Relaxed structures: Cu2HgSnTe4

In Cu2HgSnTe4, one Hg atom in 4 was replaced by Ti, V or W. All runs used one cell of 32 atoms, in which the atoms and the lattice relaxed.

Cu2HgSnTe4 (I-42m), relaxed in r2SCANh (our DFT code):
{"group": "I-42m", "cell": {"a": 6.251, "c": 12.301}, "sites": [["Cu", "4d", 0, 0.5, 0.25], ["Hg", "2a", 0, 0, 0], ["Sn", "2b", 0, 0, 0.5], ["Te", "8i", 0.246, 0.246, 0.6409]]}

Ti substituting for Hg in Cu2HgSnTe4 (I-42m), 1 in 4, spin-polarized, relaxed in r2SCAN (our DFT code):
{"group": "I-4m2", "cell": {"a": 8.848, "c": 24.698}, "sites": [["Cu", "16j", 0.2461, 0.2498, 0.8748], ["Hg", "2b", 0, 0, 0.5], ["Hg", "2c", 0, 0.5, 0.25], ["Hg", "2d", 0, 0.5, 0.75], ["Sn", "4e", 0, 0, 0.2537], ["Sn", "4f", 0, 0.5, 0.0004], ["Te", "8i", 0, 0.2336, 0.0685], ["Te", "8i", 0, 0.2454, 0.8191], ["Te", "8i", 0, 0.2528, 0.572], ["Te", "8i", 0, 0.2535, 0.3237], ["Ti", "2a", 0, 0, 0]]}

Ti substituting for Hg in Cu2HgSnTe4 (I-42m), 1 in 4, spin-polarized, relaxed in PBEsol (our DFT code):
{"group": "I-4m2", "cell": {"a": 8.767, "c": 24.456}, "sites": [["Cu", "16j", 0.246, 0.2497, 0.8749], ["Hg", "2b", 0, 0, 0.5], ["Hg", "2c", 0, 0.5, 0.25], ["Hg", "2d", 0, 0.5, 0.75], ["Sn", "4e", 0, 0, 0.254], ["Sn", "4f", 0, 0.5, 0.0013], ["Te", "8i", 0, 0.2293, 0.0694], ["Te", "8i", 0, 0.2469, 0.8196], ["Te", "8i", 0, 0.2519, 0.5724], ["Te", "8i", 0, 0.2556, 0.3245], ["Ti", "2a", 0, 0, 0]]}

V substituting for Hg in Cu2HgSnTe4 (I-42m), 1 in 4, spin-polarized, relaxed in r2SCAN (our DFT code):
{"group": "I-4m2", "cell": {"a": 8.838, "c": 24.646}, "sites": [["Cu", "16j", 0.2475, 0.2476, 0.8756], ["Hg", "2b", 0, 0, 0.5], ["Hg", "2c", 0, 0.5, 0.25], ["Hg", "2d", 0, 0.5, 0.75], ["Sn", "4e", 0, 0, 0.2525], ["Sn", "4f", 0, 0.5, 0.5006], ["Te", "8i", 0, 0.2394, 0.0676], ["Te", "8i", 0, 0.246, 0.8202], ["Te", "8i", 0, 0.2517, 0.3233], ["Te", "8i", 0, 0.2525, 0.5719], ["V", "2a", 0, 0, 0]]}

V substituting for Hg in Cu2HgSnTe4 (I-42m), 1 in 4, spin-polarized, relaxed in PBEsol (our DFT code) (doubtful):
{"group": "I-4m2", "cell": {"a": 8.744, "c": 24.424}, "sites": [["Cu", "16j", 0.2459, 0.2478, 0.8757], ["Hg", "2b", 0, 0, 0.5], ["Hg", "2c", 0, 0.5, 0.25], ["Hg", "2d", 0, 0.5, 0.75], ["Sn", "4e", 0, 0, 0.2539], ["Sn", "4f", 0, 0.5, 0.0013], ["Te", "8i", 0, 0.2276, 0.0683], ["Te", "8i", 0, 0.247, 0.8199], ["Te", "8i", 0, 0.2523, 0.5723], ["Te", "8i", 0, 0.2556, 0.3249], ["V", "2a", 0, 0, 0]]}

V substituting for Hg in Cu2HgSnTe4 (I-42m), 1 in 4, spin-polarized, relaxed in r2SCANh (our DFT code):
{"group": "I-4m2", "cell": {"a": 8.827, "c": 24.592}, "sites": [["Cu", "16j", 0.2476, 0.248, 0.1244], ["Hg", "2b", 0, 0, 0.5], ["Hg", "2c", 0, 0.5, 0.25], ["Hg", "2d", 0, 0.5, 0.75], ["Sn", "4e", 0, 0, 0.252], ["Sn", "4f", 0, 0.5, 0.5007], ["Te", "8i", 0, 0.2424, 0.0672], ["Te", "8i", 0, 0.2452, 0.8197], ["Te", "8i", 0, 0.25, 0.3222], ["Te", "8i", 0, 0.2529, 0.5712], ["V", "2a", 0, 0, 0]]}

W substituting for Hg in Cu2HgSnTe4 (I-42m), 1 in 4, spin-polarized, relaxed in r2SCAN (our DFT code):
{"group": "I-4m2", "cell": {"a": 8.861, "c": 24.597}, "sites": [["Cu", "16j", 0.2445, 0.2496, 0.875], ["Hg", "2b", 0, 0, 0.5], ["Hg", "2c", 0, 0.5, 0.25], ["Hg", "2d", 0, 0.5, 0.75], ["Sn", "4e", 0, 0, 0.2548], ["Sn", "4f", 0, 0.5, 0.0014], ["Te", "8i", 0, 0.2253, 0.0681], ["Te", "8i", 0, 0.245, 0.8186], ["Te", "8i", 0, 0.254, 0.5718], ["Te", "8i", 0, 0.2554, 0.3247], ["W", "2a", 0, 0, 0]]}

W substituting for Hg in Cu2HgSnTe4 (I-42m), 1 in 4, spin-polarized, relaxed in PBEsol (VASP):
{"group": "I-4m2", "cell": {"a": 8.792, "c": 24.371}, "sites": [["Cu", "16j", 0.2446, 0.2501, 0.875], ["Hg", "2b", 0, 0, 0.5], ["Hg", "2c", 0, 0.5, 0.25], ["Hg", "2d", 0, 0.5, 0.75], ["Sn", "4e", 0, 0, 0.2549], ["Sn", "4f", 0, 0.5, 0.0025], ["Te", "8i", 0, 0.2226, 0.0687], ["Te", "8i", 0, 0.2464, 0.8194], ["Te", "8i", 0, 0.2534, 0.5719], ["Te", "8i", 0, 0.2572, 0.3256], ["W", "2a", 0, 0, 0]]}
